Relaxed structures: Pt5Al3

In Pt5Al3, every Pt atom was replaced by Rh or Au. Each began in the structure of Pt5Al3, and the atoms and the lattice relaxed within its symmetry.

Pt5Al3 (Cmmm), relaxed in PBEsol:
{"group": "Cmmm", "cell": {"a": 7.375, "b": 7.926, "c": 3.946}, "sites": [["Al", "2b", 0, 0.5, 0], ["Al", "4j", 0, 0.2172, 0.5], ["Pt", "2a", 0, 0, 0], ["Pt", "4e", 0.25, 0.25, 0], ["Pt", "4h", 0.2098, 0.5, 0.5]]}

Pt5Al3 (Cmmm), relaxed in r2SCAN+SOC:
{"group": "Cmmm", "cell": {"a": 7.396, "b": 7.939, "c": 3.956}, "sites": [["Al", "2b", 0, 0.5, 0], ["Al", "4j", 0, 0.217, 0.5], ["Pt", "2a", 0, 0, 0], ["Pt", "4e", 0.25, 0.25, 0], ["Pt", "4h", 0.2085, 0.5, 0.5]]}

Pt5Al3 (Cmmm), relaxed in HSE06:
{"group": "Cmmm", "cell": {"a": 7.394, "b": 7.929, "c": 3.953}, "sites": [["Al", "2b", 0, 0.5, 0], ["Al", "4j", 0, 0.2145, 0.5], ["Pt", "2a", 0, 0, 0], ["Pt", "4e", 0.25, 0.25, 0], ["Pt", "4h", 0.2068, 0.5, 0.5]]}

Pt5Al3 (Cmmm), relaxed in HSE12s+SOC:
{"group": "Cmmm", "cell": {"a": 7.381, "b": 7.901, "c": 3.942}, "sites": [["Al", "2b", 0, 0.5, 0], ["Al", "4j", 0, 0.2148, 0.5], ["Pt", "2a", 0, 0, 0], ["Pt", "4e", 0.25, 0.25, 0], ["Pt", "4h", 0.207, 0.5, 0.5]]}

Rh5Al3 (Cmmm), unstable to distortion according to a learned potential, relaxed in PBEsol:
{"group": "Cmmm", "cell": {"a": 6.406, "b": 8.236, "c": 4.065}, "sites": [["Al", "2b", 0, 0.5, 0], ["Al", "4j", 0, 0.2285, 0.5], ["Rh", "2a", 0, 0, 0], ["Rh", "4e", 0.25, 0.25, 0], ["Rh", "4h", 0.2242, 0.5, 0.5]]}

Rh5Al3 (Cmmm), unstable to distortion according to a learned potential, relaxed in r2SCAN+SOC:
{"group": "Cmmm", "cell": {"a": 6.381, "b": 8.289, "c": 4.089}, "sites": [["Al", "2b", 0, 0.5, 0], ["Al", "4j", 0, 0.2304, 0.5], ["Rh", "2a", 0, 0, 0], ["Rh", "4e", 0.25, 0.25, 0], ["Rh", "4h", 0.2253, 0.5, 0.5]]}

Rh5Al3 (Cmmm), unstable to distortion according to a learned potential, relaxed in HSE06:
{"group": "Cmmm", "cell": {"a": 6.359, "b": 8.257, "c": 4.073}, "sites": [["Al", "2b", 0, 0.5, 0], ["Al", "4j", 0, 0.2295, 0.5], ["Rh", "2a", 0, 0, 0], ["Rh", "4e", 0.25, 0.25, 0], ["Rh", "4h", 0.2249, 0.5, 0.5]]}

Rh5Al3 (Cmmm), unstable to distortion according to a learned potential, relaxed in HSE12s+SOC:
{"group": "Cmmm", "cell": {"a": 6.347, "b": 8.229, "c": 4.059}, "sites": [["Al", "2b", 0, 0.5, 0], ["Al", "4j", 0, 0.2297, 0.5], ["Rh", "2a", 0, 0, 0], ["Rh", "4e", 0.25, 0.25, 0], ["Rh", "4h", 0.2244, 0.5, 0.5]]}

Au5Al3 (Cmmm), unstable to distortion according to a learned potential, relaxed in PBEsol:
{"group": "Cmmm", "cell": {"a": 6.805, "b": 8.708, "c": 4.379}, "sites": [["Al", "2b", 0, 0.5, 0], ["Al", "4j", 0, 0.22, 0.5], ["Au", "2a", 0, 0, 0], ["Au", "4e", 0.25, 0.25, 0], ["Au", "4h", 0.2097, 0.5, 0.5]]}

Au5Al3 (Cmmm), unstable to distortion according to a learned potential, relaxed in r2SCAN+SOC:
{"group": "Cmmm", "cell": {"a": 6.858, "b": 8.684, "c": 4.381}, "sites": [["Al", "2b", 0, 0.5, 0], ["Al", "4j", 0, 0.2206, 0.5], ["Au", "2a", 0, 0, 0], ["Au", "4e", 0.25, 0.25, 0], ["Au", "4h", 0.2088, 0.5, 0.5]]}

Au5Al3 (Cmmm), unstable to distortion according to a learned potential, relaxed in HSE06:
{"group": "Cmmm", "cell": {"a": 6.847, "b": 8.724, "c": 4.414}, "sites": [["Al", "2b", 0, 0.5, 0], ["Al", "4j", 0, 0.2203, 0.5], ["Au", "2a", 0, 0, 0], ["Au", "4e", 0.25, 0.25, 0], ["Au", "4h", 0.209, 0.5, 0.5]]}

Au5Al3 (Cmmm), unstable to distortion according to a learned potential, relaxed in HSE12s+SOC:
{"group": "Cmmm", "cell": {"a": 6.841, "b": 8.692, "c": 4.395}, "sites": [["Al", "2b", 0, 0.5, 0], ["Al", "4j", 0, 0.2206, 0.5], ["Au", "2a", 0, 0, 0], ["Au", "4e", 0.25, 0.25, 0], ["Au", "4h", 0.2088, 0.5, 0.5]]}

Au5Al3 (Cmmm), held on the lattice of Pt5Al3, relaxed in r2SCAN:
{"group": "Cmmm", "cell": {"a": 7.401, "b": 7.953, "c": 3.956}, "sites": [["Al", "2b", 0, 0.5, 0], ["Al", "4j", 0, 0.2266, 0.5], ["Au", "2a", 0, 0, 0], ["Au", "4e", 0.25, 0.25, 0], ["Au", "4h", 0.2145, 0.5, 0.5]]}

Au5Al3 (Cmmm), held on the lattice of Pt5Al3, relaxed in PBEsol:
{"group": "Cmmm", "cell": {"a": 7.375, "b": 7.926, "c": 3.946}, "sites": [["Al", "2b", 0, 0.5, 0], ["Al", "4j", 0, 0.2259, 0.5], ["Au", "2a", 0, 0, 0], ["Au", "4e", 0.25, 0.25, 0], ["Au", "4h", 0.2148, 0.5, 0.5]]}

Au5Al3 (Cmmm), held on the lattice of Pt5Al3, relaxed in r2SCAN+SOC:
{"group": "Cmmm", "cell": {"a": 7.396, "b": 7.939, "c": 3.956}, "sites": [["Al", "2b", 0, 0.5, 0], ["Al", "4j", 0, 0.2263, 0.5], ["Au", "2a", 0, 0, 0], ["Au", "4e", 0.25, 0.25, 0], ["Au", "4h", 0.2142, 0.5, 0.5]]}

Au5Al3 (Cmmm), held on the lattice of Pt5Al3, relaxed in HSE06:
{"group": "Cmmm", "cell": {"a": 7.394, "b": 7.929, "c": 3.953}, "sites": [["Al", "2b", 0, 0.5, 0], ["Al", "4j", 0, 0.2262, 0.5], ["Au", "2a", 0, 0, 0], ["Au", "4e", 0.25, 0.25, 0], ["Au", "4h", 0.2148, 0.5, 0.5]]}

Au5Al3 (Cmmm), held on the lattice of Pt5Al3, relaxed in HSE12s+SOC:
{"group": "Cmmm", "cell": {"a": 7.379, "b": 7.901, "c": 3.943}, "sites": [["Al", "2b", 0, 0.5, 0], ["Al", "4j", 0, 0.2264, 0.5], ["Au", "2a", 0, 0, 0], ["Au", "4e", 0.25, 0.25, 0], ["Au", "4h", 0.2149, 0.5, 0.5]]}
